Computed properties of CsLaS2 (P63/mmc)

CsLaS2 was modelled from CsTmS2 (P63/mmc) by replacing Tm by La.

We optimised the atoms and lattice with plane-wave PBEsol in our DFT code, keeping the symmetry. For comparison we relaxed it with the hybrid HSE06 (our DFT code), the machine-learned potential MACE-MPA-0 and r2SCAN (our DFT code).

Computing times, on virtual CPUs of a shared AMD EPYC server
Method | k-points | One run
PBEsol (our DFT code) | 11×11×3 | 35 s on 1 CPU
r2SCAN (our DFT code) | 11×11×3 | 27 s on 1 CPU
HSE12s (VASP) | 6×6×2 | not given
HSE06 (our DFT code) | 10×10×3 | 2.7 min on 8 CPUs
MACE-MPA-0 | n/a | under 1 s on 1 CPU
One run is the wall time to compute the 8-atom cell from scratch, at fixed geometry with those k-points, plus any analysis of its bands, orbitals and charges, which differs between methods.

The formation energy's elemental references include the S8 molecule.

Band gap (eV): PBEsol gives 2.45, HSE06 gives 3.43, r2SCAN gives 2.93
Formation energy (eV/atom): PBEsol gives −1.922, HSE06 gives −2.082, MACE-MPA-0 gives −1.898, r2SCAN gives −2.201
Volume per atom (Å³): PBEsol gives 31.41, HSE06 gives 32.66, MACE-MPA-0 gives 32.98, r2SCAN gives 32.83
Bulk modulus (GPa): PBEsol gives 40, MACE-MPA-0 gives 36, r2SCAN gives 39
Harmonic-mean electron mass (m_e): PBEsol gives 0.601, HSE06 gives 0.576, r2SCAN gives 0.631
Shear modulus (GPa): PBEsol gives 21, MACE-MPA-0 gives 20, r2SCAN gives 21
Debye temperature from elasticity (K): PBEsol gives 229, MACE-MPA-0 gives 225, r2SCAN gives 231

In PBEsol the gap is indirect; the valence edge is mainly S p; the conduction edge is mainly La d.

A sample of this composition has been made, with a cell that fits R-3m (quoted by Havlák et al., 2015).

At 0 K, PBEsol finds no imaginary vibration at the zone centre.

The crystal is hexagonal, P63/mmc (No. 194), with a = 4.281 Å, c = 15.830 Å. Its sites are S 4f (2/3, 1/3, 0.0945); Cs 2c (1/3, 2/3, 1/4); La 2a (0, 0, 0). Cs has 6 S at 3.49 Å; La has 6 S at 2.89 Å.